Computed properties of ZrIrGa2 (Cmcm)

The starting structure is a calculated one from the Alexandria database (agm002275082).

Method
VASP relaxed the cell in r2SCAN, with PBE PAW potentials (Ga_d, Zr_sv, Ir), a 450 eV cutoff, Gaussian smearing of 0.1 eV. A copy was also relaxed with PBEsol (GPAW) and the machine-learned potential SevenNet-l3i5.

Computing times, on virtual CPUs of a shared Intel Xeon server
Method | k-points | One run
r2SCAN (VASP) | 10×10×6 | not given
r2SCAN (GPAW) | 10×10×6 | 4.9 min on 8 CPUs
PBEsol (GPAW) | 10×10×6 | 2.7 min on 6 CPUs
TASK (VASP) | 10×10×6 | not given
SevenNet-l3i5 | n/a | under 1 s on 1 CPU
One run is the wall time to compute the 8-atom cell from scratch, at fixed geometry with those k-points, plus any analysis of its bands, orbitals and charges, which differs between methods.

The density of states is a broadened average over interpolated bands, and can be 20% or more from the value at the Fermi level itself.

Structure
data_ZrIrGa2
_symmetry_space_group_name_H-M 'Cmcm'
_symmetry_Int_Tables_number 63
_cell_length_a 4.235
_cell_length_b 9.734
_cell_length_c 6.449
_cell_angle_alpha 90
_cell_angle_beta 90
_cell_angle_gamma 90
loop_
_atom_site_label
_atom_site_fract_x
_atom_site_fract_y
_atom_site_fract_z
Ga1 0 0.6295 0.0489
Zr1 0 0.0853 0.75
Ir1 0 0.2013 0.25

Stability
At 0 K, SevenNet-l3i5 finds a vibration that is very soft or unstable.

Properties
Formation energy (eV/atom): r2SCAN gives −0.786, PBEsol gives −0.714, SevenNet-l3i5 gives −0.675
Volume per atom (Å³): r2SCAN gives 16.62, PBEsol gives 16.42, SevenNet-l3i5 gives 17.05
Bulk modulus (GPa): SevenNet-l3i5 gives 144
Density of states within 0.4 eV of E_F (states/eV per atom): r2SCAN gives 0.41, PBEsol gives 0.45

It has no band gap in r2SCAN, and the states at the Fermi level are mainly Zr d and Ir d.